Relaxed structures: Ti2V2Si3Pd

Superlattices of Ti2V2Si3Pd and Ti2Nb2Si3Pd were built with (001) interfaces. Each has n planes of V and then n of Nb, and n was varied. Indices refer to the conventional cell of the ordered crystal (Pmmm). Each stands free: its atoms and lattice relaxed, so the two kinds of layer share one in-plane lattice. The two pure crystals are given unstrained, in the same structure.

Ti2V2Si3Pd (Pmmm), relaxed in PBEsol (Quantum ESPRESSO):
{"group": "Pmmm", "cell": {"a": 3.4, "b": 4.03, "c": 7.853}, "sites": [["Pd", "1b", 0.5, 0, 0], ["Si", "1d", 0.5, 0, 0.5], ["Si", "1e", 0, 0.5, 0], ["Si", "1g", 0, 0.5, 0.5], ["Ti", "2q", 0, 0, 0.2602], ["V", "2t", 0.5, 0.5, 0.2659]]}
